Trigonal Ir4Bi4Se3S from first principles

This crystal was derived from IrBiSe (P213) by replacing 25% of the Se by S in an ordered pattern.

The DFT code relaxed the cell in HSE06, with the DFT code's soft PAW datasets, plane waves to 420 eV, Gaussian smearing of 0.02 eV, and energies, forces and stresses corrected to twice the k-points along each axis by r2SCAN's change. A copy was also relaxed with r2SCAN and the machine-learned potential PET-MAD-S 1.6.

Computing times, on virtual CPUs of a shared AMD EPYC server
Method | k-points | One run
HSE06 | 3×3×3 | 56 s on 2 CPUs
r2SCAN | 4×4×4 | 52 s on 1 CPU
DD-r2SCANH | 2×2×2 | 51 s on 1 CPU
PET-MAD-S 1.6 | n/a | under 1 s on 1 CPU
One run is the wall time to compute the 12-atom cell from scratch, at fixed geometry with those k-points, plus any analysis of its bands, orbitals and charges, which differs between methods. One run of DD-r2SCANH leaves out the run for its permittivity. Semilocal runs correct the energies, forces and stresses of HSE06 for a coarse k-mesh, and a single run's time leaves them out.

Spin-orbit coupling is left out of the properties listed below, though the crystal holds Bi and Ir. The formation energy's elemental references include the S8 molecule. The HSE06 k-mesh is coarse, which can put its gap about 0.05 eV off.

The crystal is trigonal (R3). Its primitive cell in fractional coordinates:
a, b, c = 6.266, 6.266, 6.266 Å; α, β, γ = 89.65°, 89.65°, 89.65°
S 0.6176 0.6176 0.6176
Se 0.8802 0.3807 0.1204
Se 0.1204 0.8802 0.3807
Se 0.3807 0.1204 0.8802
Ir 0.015 0.015 0.015
Ir 0.4878 0.9795 0.516
Ir 0.516 0.4878 0.9795
Ir 0.9795 0.516 0.4878
Bi 0.3739 0.3739 0.3739
Bi 0.1293 0.6311 0.8684
Bi 0.8684 0.1293 0.6311
Bi 0.6311 0.8684 0.1293

Property | HSE06 | r2SCAN | PET-MAD-S 1.6
Band gap (eV) | 1.22 | 0.77 | n/a
Formation energy (eV/atom) | −0.404 | −0.320 | −0.325
Volume per atom (Å³) | 20.50 | 20.91 | 20.95
Bulk modulus (GPa) | n/a | n/a | 126
Harmonic-mean electron mass (m_e) | n/a | 0.323 | n/a
Harmonic-mean hole mass (m_e) | n/a | 0.36 | n/a

In HSE06 the gap is indirect.

At 0 K, HSE06 finds no imaginary vibration at the zone centre. Its HSE06 energy of mixing from IrBiSe and IrBiS in the P213 structure is +8 meV/atom.